Relaxed structures: ScIr2

One point defect at a time was put into ScIr2: Sc vacancy; Ir-on-Sc antisite; Ir vacancy. The perfect cell has 24 atoms. Its lattice was held, and the atoms relaxed.

A neutral Sc vacancy in ScIr2 (Fd-3m), 24-atom cell, relaxed in PBEsol (Quantum ESPRESSO):
{"group": "P-43m", "cell": {"a": 7.324}, "sites": [["Ir", "4e", 0.3761, 0.3761, 0.3761], ["Ir", "12i", 0.1276, 0.1276, 0.3783], ["Sc", "3c", 0, 0.5, 0.5], ["Sc", "4e", 0.2293, 0.2293, 0.7707]]}

A neutral Ir-on-Sc antisite in ScIr2 (Fd-3m), 24-atom cell, relaxed in PBEsol (Quantum ESPRESSO):
{"group": "P-43m", "cell": {"a": 7.324}, "sites": [["Ir", "1a", 0, 0, 0], ["Ir", "4e", 0.376, 0.376, 0.376], ["Ir", "12i", 0.124, 0.124, 0.3721], ["Sc", "3c", 0, 0.5, 0.5], ["Sc", "4e", 0.2366, 0.2366, 0.7634]]}

A neutral Ir vacancy in ScIr2 (Fd-3m), 24-atom cell, relaxed in PBEsol (Quantum ESPRESSO):
{"group": "R-3m", "cell": {"a": 10.358, "c": 12.686}, "sites": [["Ir", "9e", 0, 0.5, 0], ["Ir", "18g", 0, 0.2496, 0.5], ["Ir", "18h", 0.0817, 0.1635, 0.1654], ["Sc", "6c", 0, 0, 0.3776], ["Sc", "18h", 0.0006, 0.5003, 0.376]]}
